Relaxed structures: ZnSnO2

In ZnSnO2, every Zn atom was replaced by Mg or Ge. Each began in the structure of ZnSnO2, and the atoms and the lattice relaxed within its symmetry.

ZnSnO2 (P21/m), unstable to distortion according to a learned potential, relaxed in PBEsol (VASP):
{"group": "P2_1/m", "cell": {"a": 4.8, "b": 3.412, "c": 7.372, "beta": 100.1}, "sites": [["O", "2e", 0.1506, 0.25, 0.1184], ["O", "2e", 0.2837, 0.75, 0.4099], ["Sn", "2e", 0.0774, 0.25, 0.8034], ["Zn", "2e", 0.4767, 0.25, 0.3399]]}

GeSnO2 (P21/m), unstable to distortion according to a learned potential, relaxed in PBEsol (VASP):
{"group": "P2_1/m", "cell": {"a": 5.69, "b": 3.947, "c": 5.822, "beta": 107.01}, "sites": [["Ge", "2e", 0.4944, 0.25, 0.276], ["O", "2e", 0.1315, 0.25, 0.1444], ["O", "2e", 0.409, 0.75, 0.3697], ["Sn", "2e", 0.0023, 0.25, 0.7471]]}
